Monoclinic AlBi3Mo4N12 from first principles

AlBi3Mo4N12 was derived from YMoN3 (C2/c) by replacing 75% of the Y by Bi in an ordered pattern, then replacing Y by Al.

How was it computed?
HSE06: hybrid DFT (VASP), gave the structure
r2SCAN: meta-GGA DFT (VASP), relaxed for itself
PET-OMAD-S: machine-learned potential, relaxed for itself

Computing times, on virtual CPUs of a shared Intel Xeon server
Method | k-points | One run
HSE06 (VASP) | 2×2×2 | 5.1 min on 16 CPUs
r2SCAN (VASP) | 3×3×3 | 4.9 min on 2 CPUs
B3PW91 (VASP) | 2×2×2 | 3.3 min on 16 CPUs
PET-OMAD-S | n/a | under 1 s on 1 CPU
One run is the wall time to compute the 20-atom cell from scratch, at fixed geometry with those k-points, plus any analysis of its bands, orbitals and charges, which differs between methods. Semilocal runs correct the energies, forces and stresses of HSE06 (VASP) for a coarse k-mesh, and a single run's time leaves them out.

Spin-orbit coupling is left out of the properties listed below, though the crystal holds Bi. The HSE06 k-mesh is coarse, which can put its gap about 0.1 eV off.

Where are the atoms?
Monoclinic, C2 (No. 5), with a = 10.618 Å, b = 9.585 Å, c = 5.989 Å, β = 107.7°
N 4c (0.1035, 0.108, 0.848), 4c (0.3892, 0.409, 0.578), 4c (0.1263, 0.242, 0.421), 4c (0.3632, 0.246, 0.097), 4c (0.1633, 0.464, 0.776), 4c (0.1409, 0.529, 0.259)
Al 2b (0, 0.103, 1/2)
Bi 2a (0, 0.910, 0), 2b (0, 0.728, 1/2), 2a (0, 0.276, 0)
Mo 4c (0.2037, 0.406, 0.511), 4c (0.2106, 0.587, 0.027)

What is known of its stability?
At 0 K, PET-OMAD-S finds no imaginary vibration in a supercell of 40 atoms. In HSE06 it is unstable against its elements.

What does the calculation predict?
Property | Method and value
Band gap (eV) | HSE06 gives 1.49, r2SCAN gives 0.99
Formation energy (eV/atom) | HSE06 gives 0.028, r2SCAN gives −0.144, PET-OMAD-S gives −0.120
Volume per atom (Å³) | HSE06 gives 14.52, r2SCAN gives 14.58, PET-OMAD-S gives 14.18
Bulk modulus (GPa) | PET-OMAD-S gives 91

In HSE06 the gap is indirect; the valence edge is mainly N p; the conduction edge is mainly Mo d. The hybrid B3PW91 in the program VASP disagrees on the band gap, giving 1.91 eV.